Relaxed structures: HfNbMoS6

In HfNbMoS6, every Nb atom was replaced by Ti or Ta. Each began in the structure of HfNbMoS6, and the atoms and the lattice relaxed within its symmetry.

HfNbMoS6 (R3), spin-polarized, not the ground state, relaxed in r2SCAN+rVV10 (our DFT code):
{"group": "R3", "cell": {"a": 6.033, "c": 17.525}, "sites": [["Hf", "3a", 0, 0, 0.9997], ["Mo", "3a", 0, 0, 0.3332], ["Nb", "3a", 0, 0, 0.6671], ["S", "9b", 0.0062, 0.3354, 0.4173], ["S", "9b", 0.007, 0.671, 0.2494]]}

HfNbMoS6 (R3), spin-polarized, not the ground state, relaxed in LDA (our DFT code) (doubtful):
{"group": "R3", "cell": {"a": 5.743, "c": 16.914}, "sites": [["Hf", "3a", 0, 0, 0], ["Mo", "3a", 0, 0, 0.667], ["Nb", "3a", 0, 0, 0.333], ["S", "9b", 0.0085, 0.6712, 0.4237], ["S", "9b", 0.0091, 0.3378, 0.2429]]}

HfTiMoS6 (R3), spin-polarized, relaxed in rVV10 (VASP):
{"group": "R3", "cell": {"a": 6.035, "c": 17.332}, "sites": [["Hf", "3a", 0, 0, 0], ["Mo", "3a", 0, 0, 0.3332], ["S", "9b", 0.0105, 0.6752, 0.2483], ["S", "9b", 0.0107, 0.3354, 0.4183], ["Ti", "3a", 0, 0, 0.6668]]}

HfTiMoS6 (R3), spin-polarized, relaxed in LDA (our DFT code) (doubtful):
{"group": "R3", "cell": {"a": 5.75, "c": 16.67}, "sites": [["Hf", "3a", 0, 0, 0.0001], ["Mo", "3a", 0, 0, 0.3331], ["S", "9b", 0.0114, 0.3336, 0.4228], ["S", "9b", 0.0115, 0.677, 0.2439], ["Ti", "3a", 0, 0, 0.6668]]}

HfTaMoS6 (R3), spin-polarized, relaxed in rVV10 (VASP):
{"group": "R3", "cell": {"a": 6.051, "c": 17.548}, "sites": [["Hf", "3a", 0, 0, 0.0002], ["Mo", "3a", 0, 0, 0.6668], ["S", "9b", 0.002, 0.3406, 0.9145], ["S", "9b", 0.0022, 0.6612, 0.0855], ["Ta", "3a", 0, 0, 0.333]]}

HfTaMoS6 (R3), spin-polarized, relaxed in LDA (our DFT code) (doubtful):
{"group": "R3", "cell": {"a": 5.751, "c": 16.971}, "sites": [["Hf", "3a", 0, 0, 0], ["Mo", "3a", 0, 0, 0.3331], ["S", "9b", 0.0023, 0.6604, 0.9103], ["S", "9b", 0.0027, 0.3426, 0.0897], ["Ta", "3a", 0, 0, 0.6669]]}
